Tetragonal Co4Ni4AsP3 from first principles

This crystal was built from CoPdP (P4/nmm) by replacing Pd by Ni, then replacing 25% of the P by As in an ordered pattern.

The geometry is from r2SCAN (our DFT code, 500 eV cutoff) under symmetry constraints. Values from the hybrid HSE06 (our DFT code) and PBEsol (our DFT code) follow a separate relaxation.

Computing times, on virtual CPUs of a shared AMD EPYC server
Method | k-points | One run
r2SCAN (our DFT code) | 7×7×7 | 91 s on 1 CPU
PBEsol (our DFT code) | 7×7×7 | 49 s on 1 CPU
r2SCAN+rVV10 (our DFT code) | 7×7×7 | 52 s on 1 CPU
HSE06 (our DFT code) | 7×7×7 | 76 s on 8 CPUs
One run is the wall time to compute the 12-atom cell from scratch, at fixed geometry with those k-points, plus any analysis of its bands, orbitals and charges, which differs between methods.

The properties listed below are for a state with no moment on Co or Ni. The formation energy's elemental references include orthorhombic P. HSE06 tends to make a metal's bands too wide and its moments too large, so a GGA is often nearer to measurement. The density of states is a broadened average over interpolated bands, and can be 20% or more from the value at the Fermi level itself. A review of the runs doubts the density of states, as the average over energy may be far from the value at the Fermi level itself, and can even change the other way.

The crystal is tetragonal, I4mm (No. 107), with a = 4.919 Å, c = 11.171 Å. Its sites are As 2a (0, 0, 0.1217); P 2a (0, 0, 0.6296), 4b (0, 1/2, 0.3728); Co 8c (0.252, 0.252, 0.2534); Ni 2a (0, 0, 0.9236), 2a (0, 0, 0.4365), 4b (0, 1/2, 0.0647).

Property | Method and value
Formation energy (eV/atom) | r2SCAN gives −0.396, HSE06 gives −0.315, PBEsol gives −0.533
Volume per atom (Å³) | r2SCAN gives 11.26, HSE06 gives 11.09, PBEsol gives 11.12
Bulk modulus (GPa) | PBEsol gives 217
Density of states within 0.4 eV of E_F (states/eV per atom) | r2SCAN gives 0.36, HSE06 gives 0.19, PBEsol gives 0.40

It has no band gap in r2SCAN, and the states at the Fermi level are mainly Ni d and Co d. It has none in HSE06 either. VdW-DF2 in the program VASP disagrees on the volume per atom, giving 12.66 Å³.

At 0 K, r2SCAN finds no imaginary vibration at the zone centre, though the machine-learned potential MACE-MPA-0 finds it unstable against strain. Its r2SCAN energy of mixing from CoNiP and CoNiAs in the P4/nmm structure is +8 meV/atom.